Magnetic moments of MnAs2PO9 (C2/c)

The starting structure is that of RuP3O9 (C2/c), with Ru replaced by Mn, and the P on one of its sites replaced by As.

VASP relaxed the atoms and the lattice in PBE+U, with PBE PAW potentials (O, P, Mn_pv, As), a 520 eV cutoff, Gaussian smearing of 0.05 eV, U = 3.9 eV on Mn d and 4×4×3 k-points along the computed cell's own vectors. r2SCAN was run once at that geometry, with no U, from the same starting spins. The spins are collinear and spin–orbit coupling is left out, so no moment has an orbital part. An atom's moment is the part within a sphere round it, so the atoms' moments needn't add up to the cell's. In a test, such moments on V to Ni lay typically 0.2 to 0.4 μB from measured ordered moments. In a test, a search of spin orders like the one below ended with antiparallel spins for three in four known antiferromagnets, and with parallel ones for seven in eight ferromagnets.

Computing times, on virtual CPUs of a shared Intel Xeon server
Method | k-points | Work | Runs | Total CPU time
PBE+U (VASP) | 4×4×3 | 1 cell of 26 atoms, relaxed | 4 | 1.9 h
r2SCAN (VASP) | 4×4×3 | 1 cell of 26 atoms, fixed geometry | 1 | 72 min
A total includes any relaxation, mostly from another method's geometry, and further runs for band edges, spin states, other properties or references, whose cells and meshes can differ.

A machine-learned potential finds that the relaxed structure, once disturbed, distorts and gains about 5 meV per atom or more. The PBE+U formation energy is against the pure elements, each relaxed by the same method but with no U on Mn. It includes the fitted corrections of Wang et al. (2021) that the Materials Project uses: −0.687 eV for each O and −1.668 eV for each Mn. In a test on known compounds, such values lay typically 0.05 eV per atom from measured enthalpies, and over 0.18 in one case of ten. It doesn't show whether the crystal is stable against other compounds.

The crystal is monoclinic (C2/c). Its 26-atom cell in JSON:
{"lattice_angstrom": [[7.0022, -3.3188, -0.1847], [7.0022, 3.3188, -0.1847], [-6.1965, 0.0, 7.958]], "species": ["O", "O", "O", "O", "O", "O", "O", "O", "O", "O", "O", "O", "O", "O", "O", "O", "O", "O", "P", "P", "Mn", "Mn", "As", "As", "As", "As"], "fractional": [[0.0163, 0.193, 0.9017], [0.9837, 0.807, 0.0983], [0.3727, 0.3384, 0.64], [0.9018, 0.5828, 0.2031], [0.122, 0.7875, 0.8296], [0.0982, 0.4172, 0.7969], [0.5828, 0.9018, 0.7031], [0.2125, 0.878, 0.6704], [0.6273, 0.6616, 0.36], [0.6616, 0.6273, 0.86], [0.193, 0.0163, 0.4017], [0.807, 0.9837, 0.5983], [0.5, 0.5, 0.5], [0.878, 0.2125, 0.1704], [0.7875, 0.122, 0.3296], [0.4172, 0.0982, 0.2969], [0.3384, 0.3727, 0.14], [0.5, 0.5, 0.0], [0.9675, 0.0325, 0.25], [0.0325, 0.9675, 0.75], [0.0, 0.5, 0.0], [0.5, 0.0, 0.5], [0.2714, 0.4819, 0.8041], [0.4819, 0.2714, 0.3041], [0.5181, 0.7286, 0.6959], [0.7286, 0.5181, 0.1959]]}

Spin moments in μB, in the same order of atoms:
PBE+U: −0.01 −0.01 0.04 0.02 0.00 0.02 −0.02 0.00 0.04 −0.04 0.01 0.01 0.00 0.00 0.00 −0.02 −0.04 0.00 0.00 0.00 3.84 −3.84 0.00 0.00 0.00 0.00
r2SCAN: 0.00 0.00 0.03 0.03 0.00 0.03 −0.03 0.00 0.03 −0.03 0.00 0.00 0.00 0.00 0.00 −0.03 −0.03 0.00 0.00 0.00 3.73 −3.73 0.00 0.00 0.00 0.00

Property | Method and value
Net spin moment of the 26-atom cell | PBE+U gives 0.00 μB, r2SCAN gives 0.00 μB
Formation energy | PBE+U gives −1.927 eV/atom
Volume | PBE+U gives 13.93 Å³ per atom

In PBE+U the state given has antiparallel spins that cancel, and a gap at the computed k-points. Its spins started with sizes of 5 μB on Mn. The crystal was first relaxed from a start with parallel spins, and one other pattern of signs was then tried at that geometry. That lay 5 meV per atom of Mn below the first state, so it was relaxed in its turn and is the one given. The first had parallel spins, with a net moment of 8.00 μB for this cell. So small a difference leaves the true order open. The relaxation kept the symmetry of the atoms and their starting spins. Any distortions of under 0.02 Å were then averaged out.